Relaxed structures: TiSi

A uniaxial stress strained TiSi along [001]. Positive strain is tensile. The atoms and the rest of the lattice relaxed, so that the only stress is the imposed one.

TiSi (Cmmm), +1% uniaxial strain along [001], relaxed in PBEsol (VASP):
{"group": "Cmmm", "cell": {"a": 3.593, "b": 4.119, "c": 3.826}, "sites": [["Si", "2d", 0, 0, 0.5], ["Ti", "2b", 0, 0.5, 0]]}

TiSi (Cmmm), +2% uniaxial strain along [001], relaxed in PBEsol (VASP):
{"group": "Cmmm", "cell": {"a": 3.576, "b": 4.11, "c": 3.864}, "sites": [["Si", "2d", 0, 0, 0.5], ["Ti", "2b", 0, 0.5, 0]]}

TiSi (Cmmm), +2% uniaxial strain along [001], other dimensions held, relaxed in PBEsol (VASP):
{"group": "Cmmm", "cell": {"a": 3.608, "b": 4.133, "c": 3.864}, "sites": [["Si", "2d", 0, 0, 0.5], ["Ti", "2b", 0, 0.5, 0]]}
